Relaxed structures: SeMoO6

In SeMoO6 at 7.5 GPa, every Se atom was replaced by Cr or Te. Each began in the structure of SeMoO6, and the atoms and the lattice relaxed at 7.5 GPa within its symmetry.

SeMoO6 (P4/mmm), at 7.5 GPa, relaxed in r2SCAN (GPAW):
{"group": "P4/mmm", "cell": {"a": 3.665, "c": 7.216}, "sites": [["Mo", "1b", 0, 0, 0.5], ["O", "2e", 0, 0.5, 0.5], ["O", "2f", 0, 0.5, 0], ["O", "2g", 0, 0, 0.2416], ["Se", "1a", 0, 0, 0]]}

SeMoO6 (P4/mmm), at 7.5 GPa, relaxed in LDA (SIESTA):
{"group": "P4/mmm", "cell": {"a": 3.721, "c": 7.403}, "sites": [["Mo", "1b", 0, 0, 0.5], ["O", "2e", 0, 0.5, 0.5], ["O", "2f", 0, 0.5, 0], ["O", "2g", 0, 0, 0.2504], ["Se", "1a", 0, 0, 0]]}

TeMoO6 (P4/mmm), at 7.5 GPa, relaxed in r2SCAN (GPAW):
{"group": "P4/mmm", "cell": {"a": 3.719, "c": 7.431}, "sites": [["Mo", "1b", 0, 0, 0.5], ["O", "2e", 0, 0.5, 0.5], ["O", "2f", 0, 0.5, 0], ["O", "2g", 0, 0, 0.2492], ["Te", "1a", 0, 0, 0]]}
